Computed properties of CdTl3InAs4Se (R3m)

CdTl3InAs4Se was derived from CdIn4As4S (R3m) by replacing S by Se, then replacing 75% of the In by Tl in an ordered pattern.

How was it computed?
The geometry is from PBE (420 eV cutoff) under symmetry constraints. Values from the machine-learned potential MACE-MPA-0+D3(BJ) follow a separate relaxation.

Computing times, on virtual CPUs of a shared Intel Xeon (Granite Rapids) server
Method | k-points | One run
PBE | 6×6×6 | 3.9 min on 1 CPU
MACE-MPA-0+D3(BJ) | n/a | under 1 s on 1 CPU
One run is the wall time to compute the 10-atom cell from scratch, at fixed geometry with those k-points, plus any analysis of its bands, orbitals and charges, which differs between methods.

Where are the atoms?
The crystal is trigonal (R3m). Its primitive cell in POSCAR format:
CdTl3InAs4Se
1.0
2.2279 1.2863 18.1599
-2.2279 1.2863 18.1599
0 -2.5726 18.1599
Se As Cd Tl In
1 4 1 3 1
Direct
0.65 0.65 0.65
0.0492 0.0492 0.0492
0.4501 0.4501 0.4501
0.8514 0.8514 0.8514
0.2497 0.2497 0.2497
0.0005 0.0005 0.0005
0.3994 0.3994 0.3994
0.8004 0.8004 0.8004
0.5992 0.5992 0.5992
0.2001 0.2001 0.2001

Cd has 1 As at 2.65 and 3 Se at 2.74 Å; In has 4 As at 2.70 Å.

What does the calculation predict?
Formation energy (eV/atom): PBE gives −0.083, MACE-MPA-0+D3(BJ) gives −0.036
Volume per atom (Å³): PBE gives 31.23, MACE-MPA-0+D3(BJ) gives 29.65
Bulk modulus (GPa): MACE-MPA-0+D3(BJ) gives 51

It has no band gap in PBE.

What is known of its stability?
At 0 K, MACE-MPA-0+D3(BJ) finds no imaginary vibration at the zone centre. Its PBE energy of mixing from CdIn4As4Se and CdTl4As4Se in the R3m structure is +4 meV/atom.